Relaxed structures from a DFT study of interstitial Au in Y2O3 (Ia-3)

They can include metastable forms and reference structures, such as a clean host or a free molecule. Learned potentials proposed many of the starting structures, and made any amorphous part.

A periodic cell (AuO48Y32, charge +3), relaxed in r2SCAN:
81
Lattice="0 0 -10.6087 0 10.6087 0 10.6087 0 0" pbc="T T T"
Y 2.638 2.984 -10.603
O 3.808 1.368 -9.572
O 6.74 3.854 -9.631
O 1.469 6.701 -9.531
O 6.23 6.694 -9.339
O 4.209 9.111 -9.259
O 8.925 9.149 -9.32
O 9.577 1.488 -9.224
O 1.024 3.836 -9.23
O 6.685 1.046 -9.082
O 3.9 4.247 -9.139
O 1.368 9.613 -9.135
O 9.108 6.561 -8.93
Y 5.254 2.627 -8.318
Y 0.209 8.035 -8.19
Y 2.992 0.024 -7.958
Y 7.568 5.068 -8.03
Y 2.31 5.277 -7.953
Au 7.953 7.955 -7.955
Y 8.343 0.234 -7.882
Y 5.094 7.876 -7.72
Y 0.05 2.675 -7.594
O 6.803 9.35 -6.981
O 1.403 1.055 -6.773
O 9.227 4.256 -6.831
O 3.935 6.298 -6.777
O 4.279 1.466 -6.682
O 6.335 3.813 -6.688
O 1.094 6.8 -6.653
O 6.984 6.759 -6.589
O 9.681 9.215 -6.571
O 3.834 9.21 -6.381
O 9.172 1.447 -6.281
O 1.495 3.934 -6.339
Y 5.257 0.006 -5.273
Y 2.666 2.319 -5.309
Y 7.964 3.013 -5.278
Y 0.002 5.309 -5.304
Y 5.271 5.255 -5.273
Y 2.659 7.619 -5.263
Y 0.058 0.058 -5.231
Y 8.073 8.349 -5.114
O 6.796 1.359 -4.301
O 3.85 3.928 -4.295
O 9.117 6.685 -4.227
O 1.535 9.243 -4.212
O 6.361 9.121 -3.956
O 1.108 1.545 -3.881
O 9.568 3.822 -3.92
O 4.273 6.775 -3.947
O 3.955 1.014 -3.837
O 6.684 4.256 -3.816
O 1.375 6.346 -3.808
O 9.27 9.577 -3.727
Y 5.31 2.637 -2.999
Y 0.047 7.953 -2.956
Y 2.975 5.284 -2.673
Y 8.307 5.272 -2.656
Y 2.329 0.018 -2.632
Y 7.605 0.03 -2.647
Y 10.603 2.665 -2.304
Y 5.257 7.958 -2.348
O 6.643 6.334 -1.575
O 9.23 1.046 -1.487
O 1.349 4.289 -1.466
O 3.928 9.565 -1.495
O 6.345 1.48 -1.383
O 4.196 3.758 -1.423
O 1.03 9.136 -1.356
O 9.552 6.791 -1.346
O 3.769 6.668 -1.091
O 6.795 9.225 -1.076
O 1.455 1.375 -1.01
O 9.116 3.943 -1.002
Y 7.839 7.561 -0.188
Y 5.247 5.243 -0.073
Y 0.036 0.05 -0.031
Y 7.949 2.289 -0.026
Y 0.047 5.296 -0.03
Y 2.644 8.292 -0.04
Y 5.301 10.603 0

A periodic cell (AuO48Y32, charge +3, atomic moments summing to 1.9 μB), relaxed in r2SCAN:
81
Lattice="0 0 -10.6087 0 10.6087 0 10.6087 0 0" pbc="T T T"
O 3.809 1.381 -9.571
O 6.77 3.915 -9.598
O 1.514 6.677 -9.558
O 9.049 9.218 -9.459
O 9.56 1.515 -9.234
O 1.05 3.81 -9.23
O 6.455 6.863 -9.22
O 4.229 9.107 -9.242
O 6.67 1.072 -9.108
O 3.933 4.28 -9.131
O 1.387 9.597 -9.143
O 9.22 6.452 -9.049
Y 5.263 2.646 -8.309
Y 0.211 7.965 -8.291
Y 2.986 0.035 -7.964
Y 7.622 5.09 -7.967
Au 7.957 7.956 -7.956
Y 8.291 0.212 -7.945
Y 2.317 5.267 -7.947
Y 0.041 2.656 -7.602
Y 5.093 7.946 -7.621
O 6.693 9.459 -6.863
O 1.371 1.022 -6.781
O 9.242 4.23 -6.804
O 3.917 6.314 -6.77
O 4.253 1.492 -6.682
O 6.353 3.788 -6.677
O 1.074 6.804 -6.67
O 9.458 9.048 -6.692
O 6.864 6.693 -6.453
O 3.789 9.234 -6.354
O 9.142 1.387 -6.313
O 1.494 3.921 -6.341
Y 0.021 0.02 -5.263
Y 5.26 0.024 -5.28
Y 2.646 2.307 -5.301
Y 7.964 2.985 -5.27
Y 0.005 5.297 -5.3
Y 5.279 5.258 -5.281
Y 2.648 7.603 -5.262
Y 7.945 8.289 -5.091
O 6.78 1.372 -4.278
O 3.825 3.924 -4.268
O 1.49 9.228 -4.254
O 9.108 6.667 -4.231
O 1.033 1.475 -3.927
O 9.57 3.809 -3.922
O 4.281 6.78 -3.931
O 6.314 9.143 -3.917
O 3.926 1.035 -3.824
O 6.682 4.253 -3.811
O 1.381 6.34 -3.811
O 9.233 9.558 -3.787
Y 5.301 2.649 -2.992
Y 0.033 7.946 -2.987
Y 2.995 5.302 -2.653
Y 8.309 5.261 -2.656
Y 2.307 0 -2.65
Y 7.604 0.041 -2.647
Y 0.003 2.653 -2.31
Y 5.27 7.965 -2.317
O 9.23 1.049 -1.492
O 1.378 4.267 -1.479
O 6.679 6.353 -1.516
O 3.922 9.571 -1.492
O 6.342 1.493 -1.381
O 4.27 3.827 -1.376
O 9.598 6.768 -1.387
O 1.022 9.131 -1.372
O 6.804 9.243 -1.073
O 1.479 1.377 -1.035
O 9.132 3.93 -1.025
O 3.814 6.683 -1.049
Y 7.967 7.621 -0.212
Y 0.024 0.044 -0.023
Y 5.299 0.004 -0.003
Y 7.949 2.316 -0.033
Y 2.657 2.995 -0.002
Y 0.043 5.278 -0.024
Y 5.283 5.282 -0.04
Y 2.655 8.307 -0.042

A periodic cell (AuO48Y32, charge +1), relaxed in r2SCAN:
81
Lattice="0 0 -10.6087 0 10.6087 0 10.6087 0 0" pbc="T T T"
Y 2.623 2.969 -10.596
O 3.883 1.392 -9.601
O 6.787 3.924 -9.573
O 1.474 6.632 -9.582
O 9.039 9.201 -9.566
O 9.539 1.494 -9.256
O 4.304 9.088 -9.263
O 1.229 9.314 -9.349
O 1.019 3.812 -9.227
O 6.324 6.774 -9.237
O 6.653 1.041 -9.126
O 3.913 4.257 -9.121
O 9.182 6.28 -9.148
Y 5.33 2.708 -8.317
Y 10.505 7.811 -8.307
Y 8.254 0.002 -7.957
Y 2.306 5.303 -7.957
Y 7.567 5.304 -7.958
Y 3.446 10.607 -7.962
Au 0.836 10.6 -7.944
Y 10.504 2.795 -7.611
Y 5.331 7.902 -7.597
O 9.183 4.328 -6.767
O 3.911 6.354 -6.796
O 6.654 9.569 -6.792
O 4.298 1.52 -6.655
O 6.322 3.836 -6.678
O 1.018 6.796 -6.689
O 9.541 9.119 -6.664
O 1.215 1.297 -6.551
O 9.034 1.407 -6.35
O 1.474 3.976 -6.333
O 6.788 6.685 -6.343
O 3.883 9.219 -6.317
Y 7.919 3.022 -5.288
Y 5.279 5.324 -5.292
Y 10.602 5.32 -5.28
Y 2.621 7.642 -5.321
Y 7.938 8.293 -5.299
Y 5.332 0.003 -5.237
Y 2.653 2.368 -5.237
Y 10.484 0.064 -5.145
O 9.092 6.685 -4.26
O 1.445 9.269 -4.287
O 6.792 1.392 -4.238
O 3.806 3.949 -4.244
O 1.049 1.516 -3.858
O 9.55 3.812 -3.924
O 4.228 6.811 -3.936
O 6.34 9.109 -3.924
O 3.924 1.069 -3.795
O 6.657 4.277 -3.805
O 1.371 6.364 -3.813
O 9.184 9.549 -3.762
Y 5.296 2.676 -2.977
Y 10.593 7.938 -3.008
Y 2.304 0.001 -2.651
Y 7.575 0 -2.653
Y 2.975 5.305 -2.654
Y 8.285 5.305 -2.654
Y 10.595 2.672 -2.296
Y 5.296 7.934 -2.33
O 9.188 1.058 -1.542
O 1.371 4.248 -1.493
O 6.657 6.333 -1.503
O 3.924 9.539 -1.512
O 6.341 1.501 -1.385
O 4.229 3.8 -1.372
O 9.551 6.796 -1.383
O 1.049 9.093 -1.443
O 3.806 6.66 -1.063
O 6.791 9.217 -1.069
O 1.448 1.343 -1.016
O 9.092 3.925 -1.049
Y 10.49 10.551 -0.15
Y 2.653 8.241 -0.068
Y 5.332 10.607 -0.072
Y 7.938 2.318 -0.009
Y 5.281 5.287 -0.015
Y 10.601 5.288 -0.025
Y 7.92 7.587 -0.02

A periodic cell (AuO48Y32, charge -1), relaxed in r2SCAN:
81
Lattice="0 0 -10.6087 0 10.6087 0 10.6087 0 0" pbc="T T T"
Y 5.304 5.343 -10.59
Y 2.645 8.351 -10.585
O 3.901 1.459 -9.594
O 6.795 3.957 -9.602
O 1.453 6.684 -9.6
O 9.084 9.174 -9.563
O 9.094 6.112 -9.39
O 9.547 1.528 -9.281
O 1.057 3.813 -9.263
O 1.591 9.869 -9.327
O 6.33 6.851 -9.203
O 4.311 9.175 -9.223
O 6.709 1.08 -9.132
O 3.941 4.294 -9.119
Y 5.365 2.747 -8.324
Y 10.388 7.533 -8.315
Y 3.127 0.115 -7.967
Y 8.28 0.064 -8.018
Y 2.328 5.308 -7.956
Y 7.647 5.463 -7.828
Y 0.014 2.684 -7.63
Y 5.278 7.986 -7.587
Au 0.348 9.857 -7.323
O 1.514 1.253 -6.787
O 9.189 4.145 -6.845
O 3.882 6.398 -6.81
O 9.079 6.89 -6.771
O 6.801 9.566 -6.8
O 4.374 1.567 -6.675
O 6.323 3.909 -6.675
O 1.159 6.777 -6.746
O 1.459 4.001 -6.356
O 9.069 1.376 -6.313
O 3.86 9.307 -6.34
O 6.541 6.754 -6.214
Y 10.426 5.491 -5.464
Y 5.36 0.029 -5.293
Y 2.699 2.406 -5.318
Y 7.918 3.043 -5.316
Y 5.205 5.343 -5.292
Y 2.574 7.725 -5.349
Y 7.96 8.165 -5.345
Y 10.517 0.275 -4.958
O 6.815 1.411 -4.245
O 3.782 3.976 -4.207
O 1.469 9.366 -4.185
O 9.051 6.715 -4.086
O 9.531 3.837 -3.966
O 1.166 1.651 -3.864
O 1.324 6.429 -3.865
O 4.172 6.871 -3.932
O 6.322 9.127 -3.925
O 9.184 9.565 -3.866
O 3.971 1.075 -3.812
O 6.641 4.294 -3.812
Y 5.303 2.699 -2.981
Y 10.602 7.983 -2.987
Y 7.577 0.005 -2.665
Y 2.954 5.38 -2.672
Y 2.364 0.058 -2.613
Y 8.27 5.3 -2.646
Y 0.005 2.722 -2.32
Y 5.276 7.976 -2.328
O 9.244 1.052 -1.579
O 1.398 4.275 -1.537
O 6.647 6.367 -1.511
O 3.936 9.598 -1.475
O 6.353 1.519 -1.385
O 4.263 3.862 -1.379
O 9.58 6.823 -1.388
O 1.048 9.133 -1.38
O 9.13 3.923 -1.089
O 6.789 9.25 -1.062
O 1.483 1.423 -1.045
O 3.792 6.721 -1.041
Y 0.019 5.286 -0.094
Y 5.327 0.024 -0.01
Y 10.604 0.004 -0.03
Y 7.955 2.371 -0.026
Y 2.675 3.02 -0.013
Y 7.925 7.59 -0.047

A periodic cell (AuO48Y32, charge -3), relaxed in r2SCAN:
81
Lattice="0 0 -10.6087 0 10.6087 0 10.6087 0 0" pbc="T T T"
Y 5.332 0.038 -10.593
Y 5.279 5.359 -10.59
Y 2.613 8.399 -10.525
O 3.929 1.496 -9.624
O 6.77 3.956 -9.608
O 1.412 6.698 -9.614
O 9.102 9.155 -9.612
O 1.708 10.154 -9.525
O 9.052 6.08 -9.399
O 9.548 1.529 -9.275
O 1.049 3.809 -9.278
O 6.321 6.845 -9.207
O 4.337 9.18 -9.205
O 6.72 1.076 -9.12
O 3.934 4.296 -9.128
Y 5.357 2.724 -8.327
Y 10.318 7.498 -8.242
Y 8.376 0.02 -7.972
Y 2.304 5.291 -7.964
Y 3.147 0.077 -7.912
Y 7.617 5.433 -7.825
Y 0.024 2.653 -7.629
Y 5.291 8.004 -7.571
Au 0.707 9.604 -7.271
O 9.175 4.102 -6.86
O 1.495 1.287 -6.762
O 3.856 6.41 -6.837
O 6.793 9.598 -6.81
O 6.304 3.909 -6.668
O 1.094 6.611 -6.738
O 9.039 6.778 -6.736
O 4.377 1.592 -6.646
O 1.466 3.968 -6.355
O 9.07 1.384 -6.316
O 4.004 9.302 -6.261
O 6.531 6.762 -6.223
Y 2.475 7.816 -5.504
Y 10.403 5.442 -5.441
Y 8.002 8.198 -5.374
Y 5.401 0.045 -5.285
Y 2.684 2.4 -5.308
Y 7.914 3.028 -5.329
Y 5.173 5.383 -5.289
Y 10.583 0.171 -5.086
O 6.83 1.434 -4.21
O 3.767 3.994 -4.2
O 9.053 6.722 -4.078
O 1.497 9.334 -4.103
O 9.494 3.836 -3.962
O 1.125 1.621 -3.892
O 1.311 6.426 -3.885
O 4.179 6.887 -3.931
O 6.347 9.155 -3.908
O 3.972 1.09 -3.786
O 6.624 4.308 -3.817
O 9.212 9.575 -3.832
Y 5.294 2.715 -2.974
Y 0.001 7.979 -2.98
Y 7.601 0.008 -2.657
Y 2.934 5.429 -2.693
Y 2.353 0.057 -2.598
Y 8.251 5.314 -2.65
Y 10.598 2.715 -2.344
Y 5.254 7.999 -2.339
O 9.225 1.088 -1.563
O 1.379 4.296 -1.555
O 6.626 6.375 -1.515
O 3.931 9.61 -1.456
O 6.349 1.534 -1.379
O 4.248 3.882 -1.383
O 9.56 6.816 -1.387
O 1.026 9.117 -1.362
O 1.463 1.469 -1.106
O 9.107 3.926 -1.096
O 6.783 9.255 -1.062
O 3.774 6.748 -1.028
Y 0.004 5.292 -0.093
Y 10.594 0.018 -0.029
Y 7.952 2.36 -0.003
Y 2.663 3.007 -0.024
Y 7.921 7.595 -0.046

A periodic cell (AuO48Y32, charge -2, atomic moments summing to 0.6 μB), relaxed in r2SCAN:
81
Lattice="0 0 -10.6087 0 10.6087 0 10.6087 0 0" pbc="T T T"
Y 5.329 0.028 -10.597
Y 5.293 5.349 -10.591
Y 2.627 8.377 -10.567
O 3.912 1.472 -9.603
O 6.781 3.954 -9.604
O 1.432 6.695 -9.6
O 9.103 9.154 -9.576
O 9.07 6.088 -9.398
O 1.654 10.019 -9.446
O 9.55 1.526 -9.277
O 1.055 3.815 -9.274
O 6.327 6.848 -9.206
O 4.316 9.169 -9.211
O 6.72 1.072 -9.121
O 3.939 4.293 -9.125
Y 5.359 2.73 -8.325
Y 10.35 7.502 -8.279
Y 8.343 0.041 -7.991
Y 2.318 5.293 -7.959
Y 3.126 0.092 -7.93
Y 7.628 5.447 -7.826
Y 0.02 2.673 -7.633
Y 5.29 7.998 -7.578
Au 0.564 9.703 -7.268
O 9.178 4.123 -6.852
O 1.502 1.29 -6.774
O 3.867 6.412 -6.829
O 9.057 6.831 -6.754
O 6.796 9.587 -6.806
O 4.373 1.579 -6.658
O 6.309 3.911 -6.672
O 1.124 6.678 -6.743
O 1.46 3.989 -6.35
O 9.076 1.384 -6.316
O 3.944 9.305 -6.298
O 6.537 6.761 -6.215
Y 10.412 5.464 -5.451
Y 2.514 7.778 -5.43
Y 7.985 8.189 -5.364
Y 5.382 0.038 -5.289
Y 2.692 2.407 -5.312
Y 7.912 3.039 -5.324
Y 5.185 5.368 -5.293
Y 10.553 0.218 -5.033
O 6.825 1.425 -4.225
O 3.775 3.989 -4.204
O 9.048 6.72 -4.082
O 1.487 9.352 -4.128
O 9.51 3.836 -3.964
O 1.141 1.63 -3.88
O 1.315 6.432 -3.881
O 4.162 6.891 -3.943
O 6.339 9.14 -3.919
O 3.972 1.086 -3.799
O 6.629 4.304 -3.816
O 9.201 9.575 -3.849
Y 5.297 2.708 -2.976
Y 10.603 7.981 -2.984
Y 7.587 0.006 -2.659
Y 2.942 5.408 -2.688
Y 2.364 0.061 -2.6
Y 8.259 5.308 -2.649
Y 10.606 2.719 -2.331
Y 5.264 7.988 -2.339
O 9.23 1.073 -1.574
O 1.389 4.287 -1.55
O 6.635 6.372 -1.515
O 3.938 9.603 -1.464
O 6.348 1.525 -1.379
O 4.254 3.873 -1.381
O 9.569 6.819 -1.388
O 1.033 9.124 -1.377
O 1.469 1.447 -1.075
O 9.118 3.924 -1.093
O 6.786 9.252 -1.059
O 3.784 6.733 -1.04
Y 0.012 5.288 -0.097
Y 10.597 0.009 -0.03
Y 7.954 2.363 -0.012
Y 2.67 3.01 -0.019
Y 7.922 7.591 -0.048

A periodic cell (AuO48Y32, atomic moments summing to 0.9 μB), relaxed in r2SCAN:
81
Lattice="0 0 -10.6087 0 10.6087 0 10.6087 0 0" pbc="T T T"
Y 0.068 0.068 -10.546
O 3.957 1.396 -9.785
O 6.784 3.918 -9.591
O 1.483 6.688 -9.591
O 9.14 9.252 -9.577
O 6.354 6.798 -9.256
O 9.508 1.506 -9.201
O 0.833 3.955 -9.221
O 3.909 4.33 -9.22
O 4.292 9.05 -9.248
O 6.688 1.023 -9.131
O 9.206 6.364 -9.134
O 1.413 9.508 -9.108
Au 2.207 2.205 -8.408
Y 5.292 2.633 -8.358
Y 10.595 7.951 -8.311
Y 2.256 5.292 -7.982
Y 7.58 5.306 -7.99
Y 8.278 10.582 -7.962
Y 3.068 10.373 -7.909
Y 5.324 7.889 -7.608
Y 10.373 2.704 -7.545
O 9.136 4.321 -6.754
O 3.899 6.307 -6.819
O 6.675 9.523 -6.811
O 1.394 0.831 -6.658
O 4.329 1.394 -6.706
O 6.307 3.796 -6.716
O 1.024 6.784 -6.697
O 9.542 9.093 -6.681
O 6.785 6.653 -6.357
O 9.05 1.366 -6.321
O 1.394 3.909 -6.286
O 3.861 9.136 -6.293
Y 2.633 2.256 -5.322
Y 7.889 3.006 -5.291
Y 5.273 5.273 -5.341
Y 10.575 5.315 -5.287
Y 2.625 7.58 -5.309
Y 7.95 8.272 -5.308
Y 5.327 10.575 -5.299
Y 10.572 10.577 -5.271
O 6.798 1.358 -4.26
O 3.796 3.899 -4.308
O 9.099 6.682 -4.248
O 1.481 9.206 -4.25
O 4.257 6.785 -3.961
O 1.024 1.483 -3.926
O 9.523 3.803 -3.94
O 6.367 9.098 -3.932
O 3.919 1.024 -3.83
O 6.653 4.258 -3.83
O 1.358 6.354 -3.817
O 9.216 9.531 -3.796
Y 5.306 2.625 -3.034
Y 10.598 7.964 -2.98
Y 3.006 5.324 -2.726
Y 8.272 5.307 -2.665
Y 2.303 10.596 -2.663
Y 7.635 10.598 -2.65
Y 10.582 2.652 -2.336
Y 5.307 7.95 -2.342
O 1.366 4.293 -1.565
O 9.252 1.037 -1.474
O 4.321 3.861 -1.479
O 6.682 6.367 -1.516
O 3.933 9.541 -1.521
O 6.365 1.481 -1.408
O 9.531 6.818 -1.398
O 1.037 9.14 -1.362
O 1.506 1.413 -1.106
O 9.093 3.933 -1.073
O 3.803 6.675 -1.092
O 6.819 9.216 -1.084
Y 2.704 3.069 -0.24
Y 7.951 2.303 -0.019
Y 5.316 5.327 -0.039
Y 10.577 5.343 -0.042
Y 7.964 7.634 -0.017
Y 2.651 8.278 -0.032
Y 5.343 10.572 -0.037

A periodic cell (AuO48Y32, charge +2, atomic moments summing to 0.9 μB), relaxed in r2SCAN:
81
Lattice="0 0 -10.6087 0 10.6087 0 10.6087 0 0" pbc="T T T"
Y 2.637 2.988 -10.607
Y 5.305 10.604 -10.605
O 3.81 1.371 -9.574
O 6.756 3.873 -9.61
O 1.5 6.692 -9.546
O 9.05 9.205 -9.451
O 6.247 6.716 -9.31
O 9.577 1.509 -9.227
O 1.031 3.829 -9.228
O 4.227 9.115 -9.245
O 6.689 1.046 -9.097
O 3.91 4.248 -9.133
O 9.178 6.444 -9.054
O 1.387 9.598 -9.136
Y 5.267 2.628 -8.315
Y 0.179 8.004 -8.247
Y 2.991 0.025 -7.96
Y 7.572 5.117 -8
Y 2.312 5.277 -7.952
Au 7.956 7.956 -7.956
Y 8.341 0.185 -7.912
Y 5.125 7.907 -7.665
Y 0.036 2.674 -7.596
O 6.734 9.467 -6.858
O 1.393 1.054 -6.779
O 9.223 4.257 -6.815
O 3.917 6.313 -6.776
O 4.272 1.473 -6.684
O 6.336 3.793 -6.685
O 1.076 6.796 -6.667
O 9.665 9.194 -6.602
O 6.862 6.706 -6.461
O 3.803 9.219 -6.366
O 9.157 1.429 -6.302
O 1.494 3.931 -6.338
Y 2.666 2.314 -5.305
Y 7.96 3.003 -5.282
Y 5.291 5.28 -5.286
Y 10.608 5.307 -5.306
Y 2.647 7.613 -5.27
Y 5.283 10.607 -5.296
Y 0.041 0.044 -5.25
Y 8.023 8.337 -5.137
O 6.797 1.364 -4.285
O 3.841 3.929 -4.287
O 9.118 6.685 -4.238
O 1.518 9.242 -4.224
O 1.089 1.53 -3.893
O 9.569 3.815 -3.923
O 4.267 6.783 -3.941
O 6.35 9.124 -3.928
O 3.949 1.02 -3.833
O 6.683 4.255 -3.815
O 1.374 6.344 -3.811
O 9.254 9.574 -3.748
Y 5.304 2.64 -3.003
Y 0.037 7.955 -2.97
Y 2.98 5.285 -2.667
Y 8.309 5.275 -2.662
Y 2.323 0.017 -2.637
Y 7.604 0.027 -2.641
Y -0.001 2.662 -2.3
Y 5.266 7.956 -2.333
O 6.658 6.337 -1.555
O 9.229 1.047 -1.488
O 1.355 4.282 -1.47
O 3.929 9.567 -1.492
O 6.344 1.486 -1.38
O 4.214 3.772 -1.41
O 9.563 6.787 -1.375
O 1.036 9.127 -1.362
O 3.785 6.669 -1.079
O 6.794 9.226 -1.065
O 1.463 1.373 -1.016
O 9.116 3.938 -1.018
Y 7.889 7.574 -0.166
Y 5.263 5.258 -0.053
Y 0.012 0.022 -0.017
Y 7.953 2.299 -0.021
Y 0.021 5.304 -0.007
Y 2.656 8.297 -0.033

A periodic cell (AuO48Y32, charge +4, atomic moments summing to 0.9 μB), relaxed in r2SCAN:
81
Lattice="0 0 -10.6087 0 10.6087 0 10.6087 0 0" pbc="T T T"
O 3.806 1.38 -9.574
O 6.752 3.891 -9.624
O 1.481 6.693 -9.54
O 6.386 6.809 -9.279
O 4.217 9.102 -9.256
O 8.909 9.159 -9.325
O 9.559 1.498 -9.228
O 1.036 3.821 -9.231
O 6.665 1.07 -9.089
O 3.918 4.284 -9.139
O 1.371 9.618 -9.141
O 9.136 6.571 -8.915
Y 5.244 2.649 -8.316
Y 0.244 8.005 -8.24
Y 2.994 0.037 -7.966
Y 7.615 5.039 -8.004
Au 7.956 7.955 -7.956
Y 8.297 0.263 -7.908
Y 2.31 5.265 -7.946
Y 5.06 7.906 -7.672
Y 0.059 2.654 -7.597
O 6.777 9.34 -6.997
O 1.385 1.019 -6.773
O 9.247 4.232 -6.823
O 3.933 6.293 -6.771
O 4.268 1.481 -6.681
O 6.353 3.804 -6.684
O 1.087 6.809 -6.655
O 7.003 6.752 -6.587
O 9.525 9.102 -6.633
O 3.822 9.217 -6.371
O 9.16 1.412 -6.288
O 1.498 3.922 -6.337
Y 5.239 0.022 -5.262
Y 2.651 2.307 -5.304
Y 7.97 2.999 -5.263
Y 5.262 5.233 -5.271
Y 0.009 5.296 -5.296
Y 2.662 7.605 -5.251
Y 0.037 0.04 -5.238
Y 7.993 8.305 -5.069
O 6.782 1.364 -4.302
O 3.833 3.921 -4.279
O 9.108 6.668 -4.223
O 1.508 9.23 -4.247
O 1.052 1.498 -3.91
O 9.572 3.816 -3.917
O 4.291 6.769 -3.939
O 6.324 9.131 -3.945
O 3.935 1.022 -3.827
O 6.684 4.258 -3.813
O 1.384 6.338 -3.808
O 9.248 9.558 -3.763
Y 5.308 2.643 -2.995
Y 0.048 7.945 -2.972
Y 7.604 0.045 -2.655
Y 2.993 5.298 -2.658
Y 2.311 0.004 -2.645
Y 8.308 5.257 -2.648
Y 10.604 2.659 -2.308
Y 5.255 7.966 -2.33
O 9.229 1.044 -1.49
O 1.369 4.28 -1.476
O 6.664 6.353 -1.54
O 3.92 9.572 -1.495
O 6.34 1.486 -1.387
O 4.252 3.804 -1.393
O 9.588 6.779 -1.358
O 1.012 9.141 -1.364
O 3.795 6.681 -1.056
O 6.804 9.242 -1.08
O 1.47 1.381 -1.024
O 9.131 3.938 -1.001
Y 7.918 7.606 -0.233
Y 5.265 5.262 -0.066
Y 2.642 8.306 -0.051
Y 5.294 0.007 -0.007
Y 0.041 0.069 -0.032
Y 7.942 2.303 -0.04
Y 2.654 2.996 0.001
Y 0.065 5.28 -0.041

A periodic cell (AuO48Y32, charge +5), relaxed in r2SCAN:
81
Lattice="0 0 -10.6087 0 10.6087 0 10.6087 0 0" pbc="T T T"
O 3.808 1.387 -9.572
O 6.766 3.935 -9.623
O 1.492 6.682 -9.545
O 4.212 9.097 -9.261
O 8.886 9.165 -9.322
O 9.543 1.492 -9.231
O 1.047 3.804 -9.231
O 6.592 7.03 -9.166
O 6.651 1.094 -9.098
O 3.931 4.302 -9.144
O 1.369 9.626 -9.148
O 9.167 6.589 -8.882
Y 5.241 2.665 -8.311
Y 0.288 7.986 -8.255
Y 2.99 0.047 -7.97
Y 7.655 5.016 -7.983
Au 7.957 7.956 -7.951
Y 8.257 0.286 -7.926
Y 2.314 5.255 -7.942
Y 5.015 7.926 -7.654
Y 0.062 2.636 -7.602
O 6.744 9.323 -7.028
O 1.372 0.999 -6.769
O 9.262 4.207 -6.815
O 3.935 6.285 -6.765
O 4.257 1.498 -6.682
O 6.367 3.808 -6.681
O 1.093 6.813 -6.65
O 9.324 8.883 -6.743
O 7.025 6.744 -6.588
O 3.81 9.229 -6.366
O 9.146 1.368 -6.288
O 1.494 3.915 -6.34
Y 5.22 0.039 -5.253
Y 2.643 2.31 -5.301
Y 7.971 2.989 -5.254
Y 5.252 5.218 -5.263
Y 0.014 5.287 -5.288
Y 0.04 0.051 -5.221
Y 2.665 7.601 -5.242
Y 7.926 8.255 -5.016
O 6.767 1.372 -4.304
O 3.824 3.919 -4.272
O 1.497 9.23 -4.257
O 9.098 6.651 -4.207
O 1.031 1.477 -3.921
O 9.572 3.807 -3.915
O 4.303 6.768 -3.932
O 6.287 9.146 -3.935
O 3.921 1.03 -3.824
O 6.682 4.257 -3.804
O 1.388 6.34 -3.808
O 9.23 9.544 -3.812
Y 5.301 2.643 -2.993
Y 0.048 7.942 -2.988
Y 7.601 0.061 -2.667
Y 2.993 5.301 -2.66
Y 2.311 0.001 -2.643
Y 8.311 5.24 -2.638
Y 0.002 2.659 -2.311
Y 5.256 7.969 -2.315
O 9.23 1.046 -1.499
O 1.383 4.272 -1.48
O 6.682 6.367 -1.492
O 3.916 9.57 -1.496
O 6.34 1.494 -1.389
O 4.273 3.824 -1.383
O 9.624 6.764 -1.368
O 1 9.143 -1.371
O 6.813 9.261 -1.096
O 1.479 1.382 -1.032
O 9.145 3.931 -0.999
O 3.806 6.681 -1.046
Y 7.985 7.657 -0.29
Y 0.085 5.263 -0.051
Y 5.263 5.25 -0.084
Y 2.639 8.31 -0.061
Y 5.288 0.015 -0.016
Y 0.052 0.085 -0.04
Y 7.94 2.314 -0.05
Y 2.661 2.991 -0.003

A periodic cell (AuO48Y32, charge +1), relaxed in r2SCAN:
81
Lattice="0 0 -10.6087 0 10.6087 0 10.6087 0 0" pbc="T T T"
Y 2.623 2.998 -10.606
Y 10.596 5.294 -10.605
Y 7.962 7.586 -10.585
Y 2.65 8.287 -10.604
O 3.811 1.382 -9.554
O 6.798 3.94 -9.585
O 1.497 6.676 -9.572
O 9.178 9.19 -9.606
O 6.75 1.038 -9.182
O 9.617 1.499 -9.249
O 1.028 3.808 -9.216
O 6.329 6.771 -9.221
O 4.244 9.097 -9.227
O 3.891 4.306 -9.139
O 9.227 6.326 -9.098
O 1.388 9.564 -9.104
Y 5.285 2.789 -8.397
Y 0.022 7.92 -8.311
Y 2.956 10.602 -7.952
Y 8.495 10.585 -8.025
Y 2.27 5.291 -7.949
Y 7.613 5.298 -7.932
Y 10.606 2.654 -7.59
Y 5.258 7.87 -7.626
Au 5.784 0.389 -7.054
O 6.902 9.321 -7.058
O 1.385 1.044 -6.771
O 9.185 4.209 -6.776
O 3.892 6.305 -6.778
O 4.205 1.636 -6.672
O 6.317 3.814 -6.7
O 1.007 6.75 -6.679
O 9.649 9.1 -6.681
O 9.13 1.343 -6.338
O 1.461 3.918 -6.327
O 6.782 6.658 -6.325
O 3.773 9.2 -6.266
Y 2.596 2.351 -5.255
Y 7.879 2.901 -5.314
Y 5.293 5.293 -5.286
Y 10.558 5.26 -5.297
Y 2.596 7.544 -5.287
Y 8.009 8.259 -5.318
Y 0.017 10.591 -5.283
Y 4.967 10.336 -4.689
O 9.108 6.66 -4.26
O 6.652 1.252 -4.198
O 3.787 3.946 -4.236
O 1.517 9.215 -4.228
O 1.003 1.49 -3.906
O 9.508 3.759 -3.937
O 4.243 6.813 -3.906
O 6.409 8.976 -3.869
O 6.669 4.222 -3.816
O 1.343 6.307 -3.802
O 9.242 9.541 -3.806
O 3.786 1.147 -3.641
Y 10.599 7.922 -2.981
Y 5.293 2.681 -2.949
Y 8.289 5.274 -2.66
Y 2.205 0 -2.577
Y 2.972 5.3 -2.635
Y 7.644 10.575 -2.614
Y 10.579 2.658 -2.305
Y 5.319 7.872 -2.241
O 3.942 9.564 -1.567
O 9.232 1.029 -1.489
O 1.36 4.252 -1.488
O 6.691 6.303 -1.472
O 6.349 1.484 -1.364
O 4.244 3.816 -1.353
O 9.551 6.777 -1.376
O 1.028 9.086 -1.354
O 1.46 1.385 -1.011
O 9.109 3.924 -1.045
O 3.803 6.675 -1.026
O 6.796 9.206 -1.015
Y 7.97 2.307 -0.014
Y 5.295 5.31 -0.007
Y 0.012 10.596 -0.003
Y 5.301 10.602 -0.01
